Relaxed structures: Pt2GeSi

The amount of As in Pt2GeSi was varied, by putting it in place of one Ge atom in cells of 32 and 16 atoms. In each cell the atoms and the lattice relaxed.

Pt2GeSi (P21/m), relaxed in LAK (VASP):
{"group": "P2_1/m", "cell": {"a": 5.783, "b": 3.671, "c": 6.151, "beta": 90.33}, "sites": [["Ge", "2e", 0.1819, 0.75, 0.5835], ["Pt", "2e", 0.0089, 0.25, 0.8165], ["Pt", "2e", 0.4846, 0.75, 0.2863], ["Si", "2e", 0.3177, 0.25, 0.0774]]}

As substituting for Ge in Pt2GeSi (P21/m), 12.5% As, relaxed in PBE (VASP):
32
Lattice="-5.7245 0 6.1197 5.7553 0 6.149 -5.7399 7.3776 -0.0146" pbc="T T T"
Pt -5.741 6.449 1.105
Pt -2.821 2.767 1.775
Ge 1.062 0.919 2.536
Ge -4.661 4.622 2.518
Ge -1.046 2.767 3.596
Ge -6.796 6.458 3.586
Pt -2.898 0.93 4.345
Pt -2.898 4.603 4.345
Pt 2.83 0.903 4.386
Pt 0.01 0.926 5.017
Pt -5.715 4.636 5.019
Pt 0.01 4.607 5.017
Si -3.926 2.767 5.615
Si 1.828 2.767 5.636
Si -3.927 6.441 5.622
Si -9.667 6.47 5.608
Si -1.79 0.915 6.622
Si -7.531 4.612 6.625
Si -1.79 4.618 6.622
Si 3.949 0.921 6.655
Pt -5.725 2.767 7.232
Pt 0.042 2.767 7.25
Pt -5.725 6.462 7.24
Pt -2.81 2.767 7.861
Pt -8.551 6.458 7.887
Pt -2.811 6.452 7.902
Ge 1.094 0.911 8.667
Ge -4.662 4.614 8.656
As -1.046 2.767 9.727
Ge -6.78 6.453 9.72
Pt -2.894 4.63 10.505
Pt 0.04 0.897 11.168

As substituting for Ge in Pt2GeSi (P21/m), 25% As, relaxed in PBE (VASP):
16
Lattice="-5.7548 3.6944 -0.0129 5.7548 3.6944 0.0129 -0.0136 -3.6944 -6.1438" pbc="T T T"
Si -1.82 0.914 -5.648
Si 3.935 0.933 -5.636
Pt -0.018 -0.924 -5.031
Pt 0.014 2.771 -5.011
Pt -2.852 2.771 -4.422
Pt 2.913 2.771 -4.364
Ge -4.688 0.937 -3.621
Ge 1.067 0.91 -3.608
As -1.082 2.771 -2.543
Ge 4.677 2.771 -2.524
Pt -2.932 0.903 -1.764
Pt 2.822 0.944 -1.751
Pt 0.008 0.897 -1.105
Pt 0.008 4.645 -1.105
Si -3.952 2.771 -0.518
Si 1.793 2.771 -0.498

As substituting for Ge in Pt2GeSi (P21/m), 25% As, relaxed in LAK (VASP):
16
Lattice="-5.8595 3.6674 -0.0085 5.8595 3.6674 0.0085 -0.0091 -3.6674 -6.1707" pbc="T T T"
Si -1.876 0.898 -5.714
Si 3.984 0.936 -5.706
Pt 0.016 -0.917 -5.044
Pt 0.118 2.751 -5.026
Pt -2.788 2.751 -4.462
Pt 3.018 2.751 -4.408
Ge 1.087 0.879 -3.619
Ge -4.772 0.954 -3.627
As -1.04 2.751 -2.581
Ge 4.767 2.751 -2.562
Pt 2.79 0.947 -1.723
Pt 2.79 4.554 -1.723
Pt -0.072 0.898 -1.121
Pt -0.072 4.604 -1.121
Si -4.008 2.751 -0.493
Si 1.845 2.751 -0.427
